Relaxed structures: InGa3Al2N6

In InGa3Al2N6, one N atom in 12 (site 1 of 6) was replaced by C, O or P. All runs used one cell of 24 atoms, in which the atoms and the lattice relaxed.

InGa3Al2N6 (Cm), relaxed in PBE (VASP):
{"group": "Cm", "cell": {"a": 16.935, "b": 3.236, "c": 5.264, "beta": 90.08}, "sites": [["Al", "2a", 0.2259, 0, 0.504], ["Al", "2a", 0.4417, 0, 0.0009], ["Ga", "2a", 0.1138, 0, 0.9989], ["Ga", "2a", 0.2784, 0.5, 0.0016], ["Ga", "2a", 0.3846, 0.5, 0.5014], ["In", "2a", 0.0546, 0.5, 0.5017], ["N", "2a", 0.0518, 0.5, 0.0902], ["N", "2a", 0.1237, 0, 0.6325], ["N", "2a", 0.2238, 0, 0.1376], ["N", "2a", 0.2752, 0.5, 0.6207], ["N", "2a", 0.3913, 0.5, 0.1214], ["N", "2a", 0.4349, 0, 0.6391]]}

C substituting for N (site 1 of 6) in InGa3Al2N6 (Cm), 1 in 12, spin-polarized, relaxed in PBE (VASP):
24
Lattice="-0.0037 -3.2297 5.2639 0.0027 -3.2301 -5.2641 8.5624 1.6162 -0.0053" pbc="T T T"
N 1.898 -3.222 -4.635
Ga 1.984 -3.236 -2.639
In 7.642 -3.229 -2.631
Al 4.683 -1.613 -2.618
N 3.846 -3.232 -2.007
N 1.118 -4.844 -1.894
N 1.138 -1.615 -1.927
N 6.426 -1.626 -1.932
Al 0.997 -4.845 0.014
Ga 6.576 -4.842 0.011
Ga 3.78 -3.235 -0.002
Al 1.049 -1.613 -0.01
Ga 6.574 -1.615 0.012
Ga 3.799 0.007 0.007
C 7.68 0.001 0.449
N 7.675 -3.229 0.493
N 1.885 -3.237 0.631
N 4.712 -4.83 0.72
N 4.703 -1.629 0.717
Ga 1.983 -3.223 2.628
Al 4.682 -1.616 2.642
In 7.637 -3.23 2.678
N 3.846 -3.227 3.266
N 6.424 -1.602 3.33

O substituting for N (site 1 of 6) in InGa3Al2N6 (Cm), 1 in 12, relaxed in PBE (VASP):
24
Lattice="-0.0047 -3.2451 5.2919 0.0042 -3.2446 -5.2915 8.5111 1.623 -0.0072" pbc="T T T"
N 1.858 -3.244 -4.648
Ga 1.961 -3.249 -2.639
In 7.584 -3.245 -2.631
Al 4.66 -1.622 -2.621
N 3.826 -3.245 -2.009
N 1.117 -4.866 -1.897
N 1.119 -1.623 -1.908
N 6.397 -1.614 -1.935
Al 0.996 -4.868 0.006
Ga 6.534 -4.814 -0.016
Ga 3.753 -3.248 0.003
Ga 6.533 -1.674 -0.015
Al 1.048 -1.62 -0.014
Ga 3.773 0.004 -0.001
O 7.711 0.004 0.386
N 7.634 -3.245 0.478
N 1.842 -3.243 0.646
N 4.691 -4.866 0.736
N 4.688 -1.624 0.733
Ga 1.955 -3.24 2.656
In 7.585 -3.246 2.657
Al 4.655 -1.623 2.668
N 3.819 -3.245 3.281
N 6.392 -1.632 3.355

P substituting for N (site 1 of 6) in InGa3Al2N6 (Cm), 1 in 12, relaxed in PBE (VASP):
24
Lattice="-0.0124 -3.288 5.3188 0.0147 -3.287 -5.3182 8.6868 1.6408 -0.0222" pbc="T T T"
N 1.99 -3.276 -4.708
Ga 2.03 -3.316 -2.694
Al 4.746 -1.645 -2.658
In 7.765 -3.287 -2.397
N 3.904 -3.293 -2.051
N 1.183 -1.646 -2.03
N 6.481 -1.643 -1.963
N 1.196 -4.931 -1.869
Al 1.302 -1.641 -0.118
Al 1.035 -4.934 0.033
Ga 6.57 -4.813 -0.025
Ga 3.821 -3.315 -0.027
Ga 6.556 -1.765 -0.022
Ga 3.883 0.022 -0.025
N 7.769 -3.289 0.462
P 7.824 -0.003 0.522
N 1.943 -3.299 0.619
N 4.742 -4.901 0.72
N 4.713 -1.678 0.707
Ga 2.018 -3.261 2.635
Al 4.737 -1.646 2.649
In 7.705 -3.291 2.694
N 3.897 -3.286 3.277
N 6.47 -1.648 3.35
